Computed properties of CuGaSeTe (P3m1)

CuGaSeTe was built from InGaSeTe (P3m1; itself made from InSe by substitution) by replacing In by Cu.

We optimised the atoms and lattice with plane-wave PBE+D3(BJ) in VASP, keeping the symmetry.

Computing times, on virtual CPUs of a shared server
Method | k-points | One run
PBE+D3(BJ) (VASP) | 11×11×2 | 4.1 min on 2 CPUs
One run is the wall time to compute the 8-atom cell from scratch, at fixed geometry with those k-points, plus any analysis of its bands, orbitals and charges, which differs between methods.

The cell's proportions changed by 26% as it relaxed. A machine-learned potential finds that this structure, once disturbed, distorts and gains at least 176 meV per atom. The density of states is a broadened average over interpolated bands, and can be 20% or more from the value at the Fermi level itself.

Property | PBE+D3(BJ)
Formation energy (eV/atom) | −0.046
Volume per atom (Å³) | 24.10
Density of states at E_F (states/eV per atom) | 0.54

It has no band gap in PBE+D3(BJ), and the states at the Fermi level are mainly Se p, Te p and Cu d.

A sample of this composition has been made, with a cell that fits I-42d (Soepardjo, 2004).

Trigonal, P3m1 (No. 156), with a = 4.077 Å, c = 13.397 Å
Ga 1b (1/3, 2/3, 0.6701), 1c (2/3, 1/3, 0.1846)
Se 1b (1/3, 2/3, 0.3617), 1b (1/3, 2/3, 0.1006)
Cu 1c (2/3, 1/3, 0.3698), 1b (1/3, 2/3, 0.8468)
Te 1c (2/3, 1/3, 0.8952), 1c (2/3, 1/3, 0.5712)